Relaxed structures: Pd2AuAgSn4

One point defect at a time was put into Pd2AuAgSn4: Au-on-Pd antisite (next to 2 Au and 6 Sn); Au-on-Ag antisite; Sn vacancy (next to 2 Ag, 1 Au and 3 Pd). The perfect cell has 32 atoms. Its lattice was held, and the atoms relaxed.

A neutral Au-on-Pd antisite (next to 2 Au and 6 Sn) in Pd2AuAgSn4 (P2/m), 32-atom cell, relaxed in r2SCAN:
{"group": "C2/m", "cell": {"a": 11.266, "b": 16.794, "c": 9.165, "beta": 127.88}, "sites": [["Ag", "4g", 0, 0.1252, 0], ["Ag", "4g", 0, 0.3708, 0], ["Au", "2c", 0, 0, 0.5], ["Au", "4f", 0.25, 0.25, 0.5], ["Au", "4i", 0.2492, 0.5, 0.5002], ["Pd", "2d", 0, 0.5, 0.5], ["Pd", "4h", 0, 0.2507, 0.5], ["Pd", "8j", 0.249, 0.376, 0.9986], ["Sn", "4i", 0.2086, 0.5, 0.1577], ["Sn", "4i", 0.2183, 0, 0.1673], ["Sn", "8j", 0.0323, 0.1279, 0.3307], ["Sn", "8j", 0.0332, 0.3752, 0.3354], ["Sn", "8j", 0.2216, 0.2496, 0.1674]]}

A neutral Au-on-Pd antisite (next to 2 Au and 6 Sn) in Pd2AuAgSn4 (P2/m), 32-atom cell, relaxed in PBEsol:
{"group": "C2/m", "cell": {"a": 11.166, "b": 16.687, "c": 9.102, "beta": 127.82}, "sites": [["Ag", "4g", 0, 0.1293, 0], ["Ag", "4g", 0, 0.375, 0], ["Au", "2d", 0, 0.5, 0.5], ["Au", "4f", 0.25, 0.25, 0.5], ["Au", "4i", 0.2494, 0, 0.5002], ["Pd", "2c", 0, 0, 0.5], ["Pd", "4h", 0, 0.2495, 0.5], ["Pd", "8j", 0.2492, 0.1241, 0.9991], ["Sn", "4i", 0.2071, 0, 0.1571], ["Sn", "4i", 0.2173, 0.5, 0.1668], ["Sn", "8j", 0.0329, 0.3721, 0.3301], ["Sn", "8j", 0.0334, 0.1248, 0.3346], ["Sn", "8j", 0.2203, 0.2505, 0.1669]]}

A neutral Au-on-Ag antisite in Pd2AuAgSn4 (P2/m), 32-atom cell, relaxed in r2SCAN:
{"group": "C2/m", "cell": {"a": 11.266, "b": 16.794, "c": 9.165, "beta": 127.88}, "sites": [["Ag", "2a", 0, 0, 0], ["Ag", "4g", 0, 0.2492, 0], ["Au", "2b", 0, 0.5, 0], ["Au", "8j", 0.249, 0.1254, 0.4981], ["Pd", "4e", 0.25, 0.25, 0], ["Pd", "4h", 0, 0.1253, 0.5], ["Pd", "4h", 0, 0.3761, 0.5], ["Pd", "4i", 0.2481, 0, 0.9993], ["Sn", "4i", 0.0323, 0, 0.3357], ["Sn", "4i", 0.0341, 0.5, 0.3327], ["Sn", "8j", 0.0324, 0.2507, 0.3355], ["Sn", "8j", 0.2174, 0.3754, 0.1668], ["Sn", "8j", 0.2199, 0.1249, 0.1668]]}

A neutral Au-on-Ag antisite in Pd2AuAgSn4 (P2/m), 32-atom cell, relaxed in PBEsol:
{"group": "C2/m", "cell": {"a": 11.166, "b": 16.687, "c": 9.102, "beta": 127.82}, "sites": [["Ag", "2b", 0, 0.5, 0], ["Ag", "4g", 0, 0.2506, 0], ["Au", "2a", 0, 0, 0], ["Au", "8j", 0.2491, 0.3745, 0.4984], ["Pd", "4e", 0.25, 0.25, 0], ["Pd", "4h", 0, 0.1241, 0.5], ["Pd", "4h", 0, 0.3751, 0.5], ["Pd", "4i", 0.2487, 0.5, 0.9996], ["Sn", "4i", 0.0329, 0.5, 0.3347], ["Sn", "4i", 0.0345, 0, 0.3332], ["Sn", "8j", 0.0325, 0.2495, 0.3347], ["Sn", "8j", 0.2168, 0.1249, 0.1665], ["Sn", "8j", 0.2184, 0.3751, 0.1662]]}

A neutral Sn vacancy (next to 2 Ag, 1 Au and 3 Pd) in Pd2AuAgSn4 (P2/m), 32-atom cell, relaxed in r2SCAN:
31
Lattice="-5.6305 0 -7.2317 5.6358 0 -7.2356 5.6331 -8.397 -0.002" pbc="T T T"
Sn 1.316 -2.096 -13.252
Sn 4.436 -4.187 -12.065
Sn -1.197 -0.011 -12.063
Au 2.846 -6.298 -10.955
Pd 5.657 -6.298 -10.862
Au 2.826 -2.185 -10.857
Pd 0.004 -2.189 -10.82
Sn 1.294 -0.011 -9.697
Sn 1.337 -4.267 -9.622
Sn 4.344 -6.298 -8.489
Sn -1.332 -2.078 -8.433
Sn 4.302 -2.12 -8.435
Ag 8.444 -8.382 -7.251
Ag 8.444 -4.213 -7.251
Pd -0.007 -4.134 -7.258
Pd 5.626 -0.064 -7.26
Ag 2.761 -8.273 -7.168
Ag 2.761 -4.323 -7.168
Pd 5.603 -4.185 -7.248
Pd -0.03 -0.014 -7.246
Sn 6.894 -6.298 -6.07
Sn 1.314 -2.103 -6.018
Sn 4.279 -8.379 -4.798
Sn 4.279 -4.217 -4.798
Pd 5.634 -6.298 -3.643
Pd 0.001 -2.01 -3.587
Au 2.823 -2.014 -3.623
Au 2.815 -6.298 -3.544
Sn 1.291 -4.188 -2.463
Sn 6.968 -8.329 -2.391
Sn 4.449 -6.298 -1.148

A neutral Sn vacancy (next to 2 Ag, 1 Au and 3 Pd) in Pd2AuAgSn4 (P2/m), 32-atom cell, relaxed in PBEsol:
31
Lattice="-5.5818 0 -7.1896 5.584 0 -7.1911 5.5829 -8.3436 -0.0007" pbc="T T T"
Sn 1.311 -2.077 -13.181
Sn 4.389 -4.162 -11.999
Sn -1.194 -0.009 -11.998
Au 2.82 -6.258 -10.889
Pd 5.609 -6.258 -10.805
Au 2.798 -2.166 -10.794
Pd 0.002 -2.167 -10.749
Sn 1.333 -4.236 -9.559
Sn 1.29 -0.01 -9.63
Sn 4.297 -6.258 -8.438
Sn -1.341 -2.061 -8.373
Sn 4.242 -2.111 -8.374
Ag 8.367 -8.327 -7.202
Pd 5.551 -4.158 -7.203
Ag 8.367 -4.189 -7.202
Pd -0.008 -4.113 -7.217
Pd 5.575 -0.059 -7.218
Pd -0.032 -0.014 -7.202
Ag 2.734 -8.207 -7.116
Ag 2.734 -4.308 -7.116
Sn 6.836 -6.258 -6.035
Sn 1.31 -2.094 -5.99
Sn 4.242 -8.331 -4.773
Sn 4.242 -4.185 -4.773
Pd 5.586 -6.258 -3.618
Pd 0.001 -2.005 -3.558
Au 2.797 -2.006 -3.604
Au 2.789 -6.258 -3.541
Sn 6.915 -8.279 -2.37
Sn 1.289 -4.162 -2.44
Sn 4.39 -6.258 -1.145
